Relaxed structures: CaZnAsCl

In a sheet of CaZnAsCl, one Cl atom in 8 was replaced by S, Se or Te. All runs used one cell of 32 atoms, in which the atoms and the in-plane lattice relaxed.

A sheet of CaZnAsCl, relaxed in r2SCAN:
32
Lattice="8.2654 0 0 -4.1327 7.1581 0 0 0 22.7865" pbc="T T F"
Cl 2.066 1.193 6.5
Cl 6.199 1.193 6.5
Cl 0 4.772 6.5
Cl 4.133 4.772 6.5
Ca 0 0 7.874
Ca 4.133 0 7.874
Ca -2.066 3.579 7.874
Ca 2.066 3.579 7.874
As 0 2.386 9.708
As 4.133 2.386 9.708
As -2.066 5.965 9.708
As 2.066 5.965 9.708
Zn 2.066 1.193 10.486
Zn 6.199 1.193 10.486
Zn 0 4.772 10.486
Zn 4.133 4.772 10.486
Zn 0 2.386 12.3
Zn 4.133 2.386 12.3
Zn -2.066 5.965 12.3
Zn 2.066 5.965 12.3
As 2.066 1.193 13.078
As 6.199 1.193 13.078
As 0 4.772 13.078
As 4.133 4.772 13.078
Ca 0 0 14.913
Ca 4.133 0 14.913
Ca -2.066 3.579 14.913
Ca 2.066 3.579 14.913
Cl 0 2.386 16.286
Cl 4.133 2.386 16.286
Cl -2.066 5.965 16.286
Cl 2.066 5.965 16.286

A sheet of CaZnAsCl, relaxed in PBEsol:
32
Lattice="8.2051 0 0 -4.1026 7.1059 0 0 0 22.7865" pbc="T T F"
Cl 2.051 1.184 6.555
Cl 6.154 1.184 6.555
Cl 0 4.737 6.555
Cl 4.103 4.737 6.555
Ca 0 0 7.909
Ca 4.103 0 7.909
Ca -2.051 3.553 7.909
Ca 2.051 3.553 7.909
As 0 2.369 9.711
As 4.103 2.369 9.711
As -2.051 5.922 9.711
As 2.051 5.922 9.711
Zn 2.051 1.184 10.5
Zn 6.154 1.184 10.5
Zn 0 4.737 10.5
Zn 4.103 4.737 10.5
Zn 0 2.369 12.287
Zn 4.103 2.369 12.287
Zn -2.051 5.922 12.287
Zn 2.051 5.922 12.287
As 2.051 1.184 13.075
As 6.154 1.184 13.075
As 0 4.737 13.075
As 4.103 4.737 13.075
Ca 0 0 14.878
Ca 4.103 0 14.878
Ca -2.051 3.553 14.878
Ca 2.051 3.553 14.878
Cl 0 2.369 16.232
Cl 4.103 2.369 16.232
Cl -2.051 5.922 16.232
Cl 2.051 5.922 16.232

S substituting for Cl in a sheet of CaZnAsCl, 1 in 8, spin-polarized, relaxed in r2SCAN:
32
Lattice="8.2414 0 0 -4.1207 7.1373 0 0 0 22.7865" pbc="T T F"
S 2.06 1.19 6.469
Cl 6.181 1.22 6.46
Cl -0.026 4.743 6.46
Cl 4.147 4.743 6.46
Ca 0.071 0.041 7.672
Ca 4.05 0.041 7.672
Ca 2.06 3.487 7.672
Ca -2.06 3.569 7.782
As 2.06 5.948 9.713
As -0.009 2.385 9.752
As 4.13 2.385 9.752
As -2.06 5.937 9.752
Zn 2.06 1.19 10.464
Zn 6.181 1.179 10.507
Zn 0.009 4.764 10.507
Zn 4.111 4.764 10.507
Zn -0.004 2.382 12.299
Zn 4.125 2.382 12.299
Zn -2.06 5.943 12.299
Zn 2.06 5.948 12.273
As 2.06 1.19 13.106
As 6.181 1.185 13.126
As 0.004 4.76 13.126
As 4.117 4.76 13.126
Ca 0.002 0.001 14.977
Ca 4.119 0.001 14.977
Ca -2.06 3.569 14.977
Ca 2.06 3.567 14.977
Cl 0 2.379 16.355
Cl 4.121 2.379 16.355
Cl -2.06 5.947 16.355
Cl 2.06 5.948 16.354

S substituting for Cl in a sheet of CaZnAsCl, 1 in 8, spin-polarized, relaxed in PBEsol:
32
Lattice="8.1776 0 0 -4.0888 7.082 0 0 0 22.7865" pbc="T T F"
S 2.044 1.18 6.532
Cl 6.133 1.208 6.509
Cl -0.024 4.707 6.509
Cl 4.113 4.707 6.509
Ca 0.065 0.037 7.719
Ca 4.024 0.037 7.719
Ca 2.044 3.466 7.719
Ca -2.044 3.541 7.814
As -0.01 2.366 9.748
As 4.098 2.366 9.748
As -2.044 5.89 9.748
As 2.044 5.902 9.71
Zn 2.044 1.18 10.477
Zn 6.133 1.17 10.526
Zn 0.009 4.726 10.526
Zn 4.08 4.726 10.526
Zn -0.005 2.364 12.283
Zn 4.094 2.364 12.283
Zn -2.044 5.895 12.283
Zn 2.044 5.902 12.257
As 2.044 1.18 13.098
As 6.133 1.175 13.121
As 0.005 4.724 13.121
As 4.084 4.724 13.121
Ca 0.002 0.001 14.942
Ca 4.087 0.001 14.942
Ca -2.044 3.541 14.942
Ca 2.044 3.538 14.942
Cl 0 2.361 16.303
Cl 4.089 2.361 16.303
Cl -2.044 5.901 16.303
Cl 2.044 5.902 16.3

Se substituting for Cl in a sheet of CaZnAsCl, 1 in 8, spin-polarized, relaxed in r2SCAN:
32
Lattice="8.2505 0 0 -4.1252 7.1451 0 0 0 22.7865" pbc="T T F"
Se 2.063 1.191 6.284
Cl 6.188 1.213 6.475
Cl -0.019 4.752 6.475
Cl 4.144 4.752 6.475
Ca 0.05 0.029 7.695
Ca 4.075 0.029 7.695
Ca 2.063 3.515 7.695
Ca -2.063 3.573 7.771
As 2.063 5.954 9.726
As -0.009 2.387 9.755
As 4.135 2.387 9.755
As -2.063 5.943 9.755
Zn 2.063 1.191 10.469
Zn 6.188 1.183 10.513
Zn 0.007 4.767 10.513
Zn 4.118 4.767 10.513
Zn -0.003 2.384 12.302
Zn 4.129 2.384 12.302
Zn -2.063 5.95 12.302
Zn 2.063 5.954 12.285
As 2.063 1.191 13.111
As 6.188 1.187 13.129
As 0.003 4.765 13.129
As 4.122 4.765 13.129
Ca 0.002 0.001 14.978
Ca 4.124 0.001 14.978
Ca -2.063 3.573 14.98
Ca 2.063 3.571 14.978
Cl 0 2.382 16.355
Cl 4.125 2.382 16.355
Cl -2.063 5.954 16.355
Cl 2.063 5.954 16.353

Se substituting for Cl in a sheet of CaZnAsCl, 1 in 8, spin-polarized, relaxed in PBEsol:
32
Lattice="8.1854 0 0 -4.0927 7.0888 0 0 0 22.7865" pbc="T T F"
Se 2.046 1.181 6.343
Cl 6.139 1.201 6.522
Cl -0.017 4.716 6.522
Cl 4.11 4.716 6.522
Ca 0.044 0.025 7.742
Ca 4.049 0.025 7.742
Ca 2.046 3.493 7.742
Ca -2.046 3.544 7.802
As 2.046 5.907 9.724
As -0.01 2.369 9.751
As 4.103 2.369 9.751
As -2.046 5.896 9.751
Zn 2.046 1.181 10.482
Zn 6.139 1.175 10.531
Zn 0.006 4.729 10.531
Zn 4.087 4.729 10.531
Zn -0.005 2.366 12.287
Zn 4.097 2.366 12.287
Zn -2.046 5.902 12.287
Zn 2.046 5.907 12.27
As 2.046 1.181 13.101
As 6.139 1.178 13.125
As 0.003 4.728 13.125
As 4.089 4.728 13.125
Ca 0.002 0.001 14.944
Ca 4.09 0.001 14.944
Ca -2.046 3.544 14.946
Ca 2.046 3.542 14.944
Cl 0 2.363 16.303
Cl 4.092 2.363 16.303
Cl -2.046 5.908 16.303
Cl 2.046 5.907 16.3

Te substituting for Cl in a sheet of CaZnAsCl, 1 in 8, spin-polarized, relaxed in r2SCAN:
32
Lattice="8.2654 0 0 -4.1327 7.158 0 0 0 22.7865" pbc="T T F"
Te 2.066 1.193 5.946
Cl 6.199 1.202 6.51
Cl -0.008 4.768 6.51
Cl 4.14 4.768 6.51
Ca 0.017 0.01 7.764
Ca 4.115 0.01 7.764
Ca -2.066 3.579 7.783
Ca 2.066 3.559 7.764
As 2.066 5.965 9.739
As -0.007 2.39 9.755
As 4.139 2.39 9.755
As -2.066 5.957 9.755
Zn 2.066 1.193 10.488
Zn 6.199 1.191 10.517
Zn 0.001 4.773 10.517
Zn 4.131 4.773 10.517
Zn 0 2.386 12.31
Zn 4.133 2.386 12.31
Zn -2.066 5.964 12.31
Zn 2.066 5.965 12.302
As 2.066 1.193 13.116
As 6.199 1.191 13.126
As 0.002 4.773 13.126
As 4.131 4.773 13.126
Ca 0.001 0.001 14.972
Ca 4.131 0.001 14.972
Ca -2.066 3.579 14.974
Ca 2.066 3.577 14.972
Cl 0 2.386 16.344
Cl 4.133 2.386 16.344
Cl -2.066 5.965 16.344
Cl 2.066 5.965 16.342

Te substituting for Cl in a sheet of CaZnAsCl, 1 in 8, spin-polarized, relaxed in PBEsol:
32
Lattice="8.1991 0 0 -4.0996 7.1007 0 0 0 22.7865" pbc="T T F"
Te 2.05 1.183 6.016
Cl 6.149 1.19 6.552
Cl -0.006 4.73 6.552
Cl 4.105 4.73 6.552
Ca 0.013 0.007 7.803
Ca 4.087 0.007 7.803
Ca 2.05 3.536 7.803
Ca -2.05 3.55 7.806
As 2.05 5.917 9.74
As -0.008 2.372 9.752
As 4.108 2.372 9.752
As -2.05 5.907 9.752
Zn 2.05 1.183 10.497
Zn 6.149 1.183 10.536
Zn 0 4.734 10.536
Zn 4.099 4.734 10.536
Zn -0.002 2.368 12.295
Zn 4.101 2.368 12.295
Zn -2.05 5.915 12.295
Zn 2.05 5.917 12.29
As 2.05 1.183 13.108
As 6.149 1.181 13.125
As 0.002 4.735 13.125
As 4.098 4.735 13.125
Ca 0.002 0.001 14.939
Ca 4.097 0.001 14.939
Ca 2.05 3.548 14.939
Ca -2.05 3.55 14.943
Cl 0 2.367 16.295
Cl 4.099 2.367 16.295
Cl -2.05 5.918 16.295
Cl 2.05 5.917 16.292
